Relaxed structures: BaZnSe2

Films of BaZnSe2 with (101) faces were cut to different thicknesses. Each has the bulk's composition, and bare surfaces. Indices refer to the conventional cell of the ordered crystal (P42/m). The in-plane lattice was held at the bulk's, and all atoms relaxed.

The (101) surface of BaZnSe2 (P42/m), 4.3 Å film, relaxed in HSE06:
8
Lattice="7.3023 0 0 0 9.0631 0 0 0 16.0886" pbc="T T F"
Se 2.186 8.467 6.734
Se 0.994 4.437 7.104
Zn 0.574 6.88 7.202
Ba 0 1.352 8.044
Ba 3.651 5.884 8.044
Zn 6.729 4.888 8.886
Se 6.309 7.331 8.984
Se 5.117 3.301 9.355

The (101) surface of BaZnSe2 (P42/m), 4.3 Å film, relaxed in PBEsol:
8
Lattice="7.1853 0 0 0 8.918 0 0 0 16.0886" pbc="T T F"
Se 2.167 8.343 6.726
Se 0.97 4.351 7.07
Zn 0.567 6.777 7.238
Ba 0 1.331 8.044
Ba 3.593 5.79 8.044
Zn 6.618 4.802 8.85
Se 6.216 7.228 9.019
Se 5.018 3.236 9.363

The (101) surface of BaZnSe2 (P42/m), 4.3 Å film, relaxed in r2SCAN:
8
Lattice="7.3045 0 0 0 9.0468 0 0 0 16.0886" pbc="T T F"
Se 2.184 8.448 6.722
Se 0.98 4.436 7.089
Zn 0.587 6.873 7.233
Ba 0 1.35 8.044
Ba 3.652 5.873 8.044
Zn 6.718 4.874 8.856
Se 6.324 7.31 8.999
Se 5.121 3.299 9.367

The (101) surface of BaZnSe2 (P42/m), 8.5 Å film, relaxed in HSE06:
16
Lattice="7.3023 0 0 0 9.0631 0 0 0 20.3445" pbc="T T F"
Se 0.78 4.503 6.78
Se 2.359 8.392 6.848
Zn 0.602 6.915 7.067
Ba 3.632 5.633 7.988
Ba 0.381 1.294 8.315
Se 6.193 7.41 8.813
Zn 7.227 5.077 8.989
Se 5.51 3.406 9.66
Se 1.792 5.183 10.684
Zn 0.075 3.512 11.356
Se 1.109 1.179 11.532
Ba 6.921 7.295 12.03
Ba 3.67 2.956 12.356
Zn 6.7 1.674 13.278
Se 4.943 0.197 13.496
Se 6.522 4.085 13.565

The (101) surface of BaZnSe2 (P42/m), 8.5 Å film, relaxed in PBEsol:
16
Lattice="7.1853 0 0 0 8.918 0 0 0 20.3445" pbc="T T F"
Se 0.68 4.415 6.809
Se 2.357 8.237 6.946
Zn 0.585 6.808 7.193
Ba 3.588 5.457 7.935
Ba 0.373 1.289 8.353
Se 6.03 7.318 8.852
Zn 7.074 5.002 9.026
Se 5.384 3.34 9.718
Se 1.801 5.111 10.626
Zn 0.111 3.449 11.319
Se 1.156 1.133 11.492
Ba 6.812 7.162 11.991
Ba 3.597 2.994 12.409
Zn 6.6 1.643 13.151
Se 4.828 0.214 13.398
Se 6.505 4.036 13.535

The (101) surface of BaZnSe2 (P42/m), 8.5 Å film, relaxed in r2SCAN:
16
Lattice="7.3045 0 0 0 9.0468 0 0 0 20.3445" pbc="T T F"
Se 0.709 4.499 6.782
Se 2.356 8.351 6.883
Zn 0.599 6.898 7.145
Ba 3.651 5.571 7.927
Ba 0.364 1.305 8.313
Se 6.167 7.399 8.832
Zn 7.204 5.069 9.003
Se 5.502 3.409 9.707
Se 1.802 5.164 10.637
Zn 0.1 3.505 11.342
Se 1.137 1.175 11.512
Ba 6.941 7.268 12.032
Ba 3.653 3.002 12.417
Zn 6.706 1.675 13.199
Se 4.949 0.222 13.461
Se 6.595 4.074 13.562

The (101) surface of BaZnSe2 (P42/m), 12.8 Å film, relaxed in HSE06:
24
Lattice="7.3023 0 0 0 9.0631 0 0 0 24.6004" pbc="T T F"
Se 0.811 4.506 6.773
Se 2.343 8.389 6.785
Zn 0.592 6.912 7.08
Ba 3.639 5.673 8.009
Ba 0.284 1.299 8.108
Se 6.239 7.38 8.889
Zn 7.22 5.067 8.975
Se 5.464 3.363 9.545
Se 1.817 5.086 10.699
Zn 0.002 3.475 11.195
Se 1.034 1.173 11.256
Ba 3.651 2.705 12.3
Ba 0 7.236 12.3
Se 6.268 4.237 13.344
Zn 7.301 1.935 13.405
Se 5.485 0.324 13.901
Se 1.838 2.047 15.056
Zn 0.082 0.343 15.626
Se 1.063 7.093 15.711
Ba 7.019 4.111 16.492
Ba 3.663 8.799 16.592
Zn 6.71 7.561 17.52
Se 6.491 0.904 17.828
Se 4.959 6.083 17.816

The (101) surface of BaZnSe2 (P42/m), 12.8 Å film, relaxed in PBEsol:
24
Lattice="7.1853 0 0 0 8.918 0 0 0 24.6004" pbc="T T F"
Se 0.725 4.442 6.837
Se 2.336 8.259 6.928
Zn 0.577 6.823 7.256
Ba 3.593 5.523 8.009
Ba 0.258 1.299 8.175
Se 6.089 7.29 8.999
Zn 7.085 4.992 9.056
Se 5.34 3.3 9.607
Se 1.819 5.002 10.701
Zn 0.01 3.417 11.217
Se 1.015 1.129 11.259
Ba 3.593 2.662 12.3
Ba 0 7.121 12.3
Se 6.17 4.194 13.342
Zn 7.175 1.906 13.383
Se 5.367 0.321 13.899
Se 1.845 2.023 14.994
Zn 0.101 0.331 15.544
Se 1.096 6.952 15.602
Ba 6.927 4.024 16.426
Ba 3.592 8.718 16.592
Zn 6.609 7.418 17.345
Se 4.849 5.982 17.672
Se 6.46 0.881 17.763

The (101) surface of BaZnSe2 (P42/m), 12.8 Å film, relaxed in r2SCAN:
24
Lattice="7.3045 0 0 0 9.0468 0 0 0 24.6004" pbc="T T F"
Se 0.754 4.512 6.787
Se 2.343 8.359 6.843
Zn 0.597 6.902 7.18
Ba 3.658 5.617 7.972
Ba 0.259 1.307 8.115
Se 6.22 7.364 8.935
Zn 7.21 5.054 9.006
Se 5.459 3.358 9.575
Se 1.819 5.063 10.682
Zn 0.008 3.467 11.206
Se 1.022 1.169 11.256
Ba 3.652 2.7 12.3
Ba 0 7.223 12.3
Se 6.282 4.231 13.344
Zn 7.297 1.933 13.395
Se 5.485 0.337 13.919
Se 1.845 2.042 15.026
Zn 0.094 0.346 15.594
Se 1.084 7.083 15.665
Ba 7.045 4.093 16.485
Ba 3.646 8.83 16.628
Zn 6.708 7.545 17.421
Se 6.55 0.888 17.813
Se 4.961 6.088 17.758
